Relaxed structures: VW

In VW, every W atom was replaced by Nb, Mo or Ta. Each began in the structure of VW, and the atoms and the lattice relaxed within its symmetry.

VW (P4/nmm), relaxed in LDA (VASP):
{"group": "P4/nmm", "origin": 2, "cell": {"a": 3.041, "c": 6.047}, "sites": [["V", "2c", 0.25, 0.25, 0.8803], ["W", "2c", 0.25, 0.25, 0.3686]]}

VW (P4/nmm), relaxed in optPBE-vdW (VASP):
{"group": "P4/nmm", "origin": 2, "cell": {"a": 3.102, "c": 6.163}, "sites": [["V", "2c", 0.25, 0.25, 0.8799], ["W", "2c", 0.25, 0.25, 0.3685]]}

VW (P4/nmm), relaxed in revTPSS (VASP):
{"group": "P4/nmm", "origin": 2, "cell": {"a": 3.07, "c": 6.107}, "sites": [["V", "2c", 0.25, 0.25, 0.8802], ["W", "2c", 0.25, 0.25, 0.3684]]}

VW (P4/nmm), relaxed in HSE06 (our DFT code):
{"group": "P4/nmm", "origin": 2, "cell": {"a": 3.078, "c": 6.088}, "sites": [["V", "2c", 0.25, 0.25, 0.8794], ["W", "2c", 0.25, 0.25, 0.3682]]}

VNb (P4/nmm), relaxed in r2SCAN (our DFT code):
{"group": "P4/nmm", "origin": 2, "cell": {"a": 3.143, "c": 6.342}, "sites": [["Nb", "2c", 0.25, 0.25, 0.361], ["V", "2c", 0.25, 0.25, 0.8885]]}

VNb (P4/nmm), relaxed in PBEsol (our DFT code):
{"group": "P4/nmm", "origin": 2, "cell": {"a": 3.116, "c": 6.284}, "sites": [["Nb", "2c", 0.25, 0.25, 0.3615], ["V", "2c", 0.25, 0.25, 0.8875]]}

VNb (P4/nmm), relaxed in LDA (VASP):
{"group": "P4/nmm", "origin": 2, "cell": {"a": 3.097, "c": 6.266}, "sites": [["Nb", "2c", 0.25, 0.25, 0.36], ["V", "2c", 0.25, 0.25, 0.8886]]}

VNb (P4/nmm), relaxed in optPBE-vdW (VASP):
{"group": "P4/nmm", "origin": 2, "cell": {"a": 3.158, "c": 6.365}, "sites": [["Nb", "2c", 0.25, 0.25, 0.3611], ["V", "2c", 0.25, 0.25, 0.8881]]}

VNb (P4/nmm), relaxed in revTPSS (VASP):
{"group": "P4/nmm", "origin": 2, "cell": {"a": 3.124, "c": 6.304}, "sites": [["Nb", "2c", 0.25, 0.25, 0.3613], ["V", "2c", 0.25, 0.25, 0.888]]}

VNb (P4/nmm), relaxed in HSE06 (our DFT code):
{"group": "P4/nmm", "origin": 2, "cell": {"a": 3.117, "c": 6.371}, "sites": [["Nb", "2c", 0.25, 0.25, 0.3589], ["V", "2c", 0.25, 0.25, 0.8924]]}

VMo (P4/nmm), relaxed in LDA (VASP):
{"group": "P4/nmm", "origin": 2, "cell": {"a": 3.022, "c": 6.041}, "sites": [["Mo", "2c", 0.25, 0.25, 0.3698], ["V", "2c", 0.25, 0.25, 0.8796]]}

VMo (P4/nmm), relaxed in optPBE-vdW (VASP):
{"group": "P4/nmm", "origin": 2, "cell": {"a": 3.083, "c": 6.157}, "sites": [["Mo", "2c", 0.25, 0.25, 0.3701], ["V", "2c", 0.25, 0.25, 0.8791]]}

VMo (P4/nmm), relaxed in revTPSS (VASP):
{"group": "P4/nmm", "origin": 2, "cell": {"a": 3.052, "c": 6.099}, "sites": [["Mo", "2c", 0.25, 0.25, 0.37], ["V", "2c", 0.25, 0.25, 0.8793]]}

VMo (P4/nmm), relaxed in HSE06 (our DFT code):
{"group": "P4/nmm", "origin": 2, "cell": {"a": 3.045, "c": 6.098}, "sites": [["Mo", "2c", 0.25, 0.25, 0.3709], ["V", "2c", 0.25, 0.25, 0.8787]]}

VTa (P4/nmm), relaxed in r2SCAN (our DFT code):
{"group": "P4/nmm", "origin": 2, "cell": {"a": 3.136, "c": 6.404}, "sites": [["Ta", "2c", 0.25, 0.25, 0.3591], ["V", "2c", 0.25, 0.25, 0.892]]}

VTa (P4/nmm), relaxed in PBEsol (our DFT code):
{"group": "P4/nmm", "origin": 2, "cell": {"a": 3.123, "c": 6.305}, "sites": [["Ta", "2c", 0.25, 0.25, 0.3598], ["V", "2c", 0.25, 0.25, 0.8898]]}

VTa (P4/nmm), relaxed in LDA (VASP):
{"group": "P4/nmm", "origin": 2, "cell": {"a": 3.101, "c": 6.244}, "sites": [["Ta", "2c", 0.25, 0.25, 0.3594], ["V", "2c", 0.25, 0.25, 0.8896]]}

VTa (P4/nmm), relaxed in optPBE-vdW (VASP):
{"group": "P4/nmm", "origin": 2, "cell": {"a": 3.161, "c": 6.403}, "sites": [["Ta", "2c", 0.25, 0.25, 0.3593], ["V", "2c", 0.25, 0.25, 0.8908]]}

VTa (P4/nmm), relaxed in revTPSS (VASP):
{"group": "P4/nmm", "origin": 2, "cell": {"a": 3.126, "c": 6.329}, "sites": [["Ta", "2c", 0.25, 0.25, 0.3597], ["V", "2c", 0.25, 0.25, 0.8903]]}

VTa (P4/nmm), relaxed in HSE06 (our DFT code):
{"group": "P4/nmm", "origin": 2, "cell": {"a": 3.12, "c": 6.454}, "sites": [["Ta", "2c", 0.25, 0.25, 0.3555], ["V", "2c", 0.25, 0.25, 0.8982]]}

VTa (P4/nmm), held on the lattice of VW, relaxed in r2SCAN (our DFT code):
{"group": "P4/nmm", "origin": 2, "cell": {"a": 3.082, "c": 6.121}, "sites": [["Ta", "2c", 0.25, 0.25, 0.3596], ["V", "2c", 0.25, 0.25, 0.8897]]}

VTa (P4/nmm), held on the lattice of VW, relaxed in PBEsol (our DFT code):
{"group": "P4/nmm", "origin": 2, "cell": {"a": 3.063, "c": 6.091}, "sites": [["Ta", "2c", 0.25, 0.25, 0.3596], ["V", "2c", 0.25, 0.25, 0.889]]}

VTa (P4/nmm), held on the lattice of VW, relaxed in LDA (VASP):
{"group": "P4/nmm", "origin": 2, "cell": {"a": 3.041, "c": 6.047}, "sites": [["Ta", "2c", 0.25, 0.25, 0.3593], ["V", "2c", 0.25, 0.25, 0.889]]}

VTa (P4/nmm), held on the lattice of VW, relaxed in optPBE-vdW (VASP):
{"group": "P4/nmm", "origin": 2, "cell": {"a": 3.102, "c": 6.162}, "sites": [["Ta", "2c", 0.25, 0.25, 0.3592], ["V", "2c", 0.25, 0.25, 0.8897]]}

VTa (P4/nmm), held on the lattice of VW, relaxed in revTPSS (VASP):
{"group": "P4/nmm", "origin": 2, "cell": {"a": 3.07, "c": 6.107}, "sites": [["Ta", "2c", 0.25, 0.25, 0.3598], ["V", "2c", 0.25, 0.25, 0.8893]]}

VTa (P4/nmm), held on the lattice of VW, relaxed in HSE06 (our DFT code):
{"group": "P4/nmm", "origin": 2, "cell": {"a": 3.078, "c": 6.088}, "sites": [["Ta", "2c", 0.25, 0.25, 0.3577], ["V", "2c", 0.25, 0.25, 0.8928]]}
